Relaxed structures: RbCaH2F

In RbCaH2F, one Ca atom in 6 was replaced by Mg or Sb. All runs used one cell of 30 atoms, in which the atoms and the lattice relaxed.

Mg substituting for Ca in RbCaH2F (P4/mmm), 1 in 6, relaxed in r2SCAN (VASP):
{"group": "C2/m", "cell": {"a": 12.487, "b": 8.837, "c": 9.865, "beta": 108.47}, "sites": [["Ca", "2c", 0, 0, 0.5], ["Ca", "4i", 0.1636, 0.5, 0.1729], ["Ca", "4i", 0.171, 0, 0.1683], ["F", "4i", 0.0765, 0.5, 0.3444], ["F", "4i", 0.0856, 0, 0.335], ["F", "4i", 0.2448, 0.5, 0.9997], ["H", "2a", 0, 0, 0], ["H", "2b", 0, 0.5, 0], ["H", "4h", 0, 0.2661, 0.5], ["H", "4i", 0.1534, 0.5, 0.6538], ["H", "4i", 0.1668, 0, 0.6653], ["H", "8j", 0.1686, 0.2499, 0.1727], ["Mg", "2d", 0, 0.5, 0.5], ["Rb", "4f", 0.25, 0.25, 0.5], ["Rb", "8j", 0.082, 0.2534, 0.8275]]}

Sb substituting for Ca in RbCaH2F (P4/mmm), 1 in 6, spin-polarized, relaxed in r2SCAN (VASP):
30
Lattice="-4.3321 4.466 4.6232 -4.3321 -4.466 4.6232 4.3838 0 9.2785" pbc="T T T"
F -2.159 -2.227 4.196
Rb -0.09 -0.227 4.487
Rb -4.124 -0.119 4.518
F -2.258 2.239 4.524
H -4.12 2.239 6.727
Ca -6.396 -2.227 6.899
H -0.174 -2.227 6.878
H 2.119 0.004 6.86
Ca -1.795 2.239 6.871
H -3.99 -2.227 6.987
H -1.989 -0.263 6.978
Sb -2.029 -2.227 7.391
H 0.011 2.239 8.174
Rb -8.456 0.131 9.142
Rb -4.423 0.24 9.11
F -2.451 2.239 9.193
Rb 0.152 -0.065 9.434
F -4.145 -2.227 10.325
H -0.033 -2.227 11.347
H 2.369 0.02 11.423
Ca -2.108 2.239 11.433
H 0.103 2.239 11.447
H -2.213 0.009 11.483
H -6.322 0.275 11.601
Ca -2.394 -2.227 11.728
F -2.176 2.239 13.686
F -1.732 -2.227 13.934
Rb -4.18 0.078 14.057
Ca -2.009 2.239 15.939
H -1.963 -0.007 16.046
